Relaxed structures: Bi2OS2

The amount of C in Bi2OS2 was varied, by putting it in place of one S atom (4-fold site) in cells of 20 and 10 atoms. In each cell the atoms and the lattice relaxed.

Bi2OS2 (P4/nmm), relaxed in SCAN+rVV10 (VASP):
{"group": "P4/nmm", "origin": 2, "cell": {"a": 3.943, "c": 13.946}, "sites": [["Bi", "2c", 0.25, 0.25, 0.367], ["Bi", "2c", 0.25, 0.25, 0.9095], ["O", "2a", 0.25, 0.75, 0], ["S", "2c", 0.25, 0.25, 0.1872], ["S", "2c", 0.25, 0.25, 0.6054]]}

C substituting for S (4-fold site) in Bi2OS2 (P4/nmm), 12.5% C, spin-polarized, relaxed in rVV10 (our DFT code) (doubtful: the k-mesh, or the interpolation on it, may be too coarse):
20
Lattice="-3.9819 3.9616 0.0227 -3.9819 -3.9616 0.0227 3.9027 0 14.1414" pbc="T T T"
O -5.94 -1.994 0.043
O -3.944 -0.007 0.041
O -5.94 1.98 0.043
O -7.937 -0.007 0.057
Bi -1.945 -0.007 1.327
Bi -5.931 -0.007 1.356
S -3.932 -1.995 2.71
S -3.932 1.981 2.71
Bi -3.976 -2.036 5.279
Bi -3.976 2.022 5.279
C -6.278 -0.007 5.523
S -2.153 -0.007 5.712
S -0.081 -1.979 8.493
S -0.081 1.965 8.493
Bi 1.92 -0.007 8.897
Bi -2.068 -0.007 8.978
S 1.93 -0.007 11.432
S -2.054 -0.007 11.522
Bi -0.054 -1.987 12.901
Bi -0.054 1.973 12.901

C substituting for S (4-fold site) in Bi2OS2 (P4/nmm), 12.5% C, spin-polarized, relaxed in r2SCAN+D3(BJ) (our DFT code) (doubtful: the k-mesh, or the interpolation on it, may be too coarse):
20
Lattice="-3.9208 3.8975 0.0162 -3.9208 -3.8975 0.0162 3.8645 0 13.8786" pbc="T T T"
O -5.849 -1.962 0.031
O -7.816 -0.007 0.042
O -3.883 -0.007 0.032
O -5.849 1.949 0.031
Bi -5.843 -0.007 1.314
Bi -1.915 -0.007 1.293
S -3.876 -1.966 2.646
S -3.876 1.953 2.646
Bi -3.918 -2.009 5.167
Bi -3.918 1.996 5.167
C -6.225 -0.007 5.383
S -2.105 -0.007 5.552
S -0.047 -1.943 8.383
S -0.047 1.93 8.383
Bi 1.917 -0.007 8.73
Bi -2.009 -0.007 8.81
S 1.926 -0.007 11.217
S -1.997 -0.007 11.307
Bi -0.029 -1.954 12.657
Bi -0.029 1.941 12.657

C substituting for S (4-fold site) in Bi2OS2 (P4/nmm), 12.5% C, spin-polarized, relaxed in LDA (CP2K) (doubtful: the result may have an error that comes from the set-up or the analysis):
20
Lattice="-3.9345 3.8886 0.0874 -3.9345 -3.8886 0.0874 3.6213 0 13.2282" pbc="T T T"
Bi -5.804 -0.007 1.35
Bi -1.852 -0.007 1.274
S -3.803 -2.007 2.622
S -3.803 1.994 2.622
Bi -3.986 -2.063 5.143
Bi -3.986 2.05 5.143
S -2.214 -0.007 5.383
C 1.401 -0.007 5.509
Bi 1.7 -0.007 7.906
S -0.334 -1.982 8.219
S -0.334 1.969 8.219
Bi -2.248 -0.007 8.417
S 1.645 -0.007 10.582
S -2.263 -0.007 10.903
Bi -0.274 -1.943 11.99
Bi -0.274 1.93 11.99
O -2.214 -1.962 13.312
O -0.237 -0.007 13.286
O -2.214 1.948 13.312
O -4.187 -0.007 13.366

C substituting for S (4-fold site) in Bi2OS2 (P4/nmm), 25% C, spin-polarized, relaxed in rVV10 (our DFT code) (doubtful: the result may have an error that comes from the set-up or the analysis):
10
Lattice="3.9085 0 0 0 4.0126 0.1142 0 0.3923 13.916" pbc="T T T"
O 1.93 1.87 0.054
Bi 1.93 3.821 1.397
S 3.885 1.78 2.739
Bi 3.885 2.125 5.304
C 1.93 0.784 5.731
S 3.885 2.422 8.456
Bi 1.93 0.373 8.646
S 1.93 0.333 11.206
Bi 3.885 2.298 12.667
O 3.885 4.268 13.994

C substituting for S (4-fold site) in Bi2OS2 (P4/nmm), 25% C, spin-polarized, relaxed in r2SCAN+D3(BJ) (our DFT code) (doubtful: the result may have an error that comes from the set-up or the analysis):
10
Lattice="3.8802 0 0 0 3.9282 0.3296 0 1.1425 13.5137" pbc="T T T"
Bi 1.916 3.323 1.493
S 3.856 1.452 2.902
Bi 3.856 2.746 5.135
C 1.916 1.656 5.846
Bi 1.916 1.13 8.292
S 3.856 3.159 8.351
S 1.916 0.964 10.883
Bi 3.856 2.787 12.334
O 1.916 2.707 13.643
O 3.856 4.668 13.788
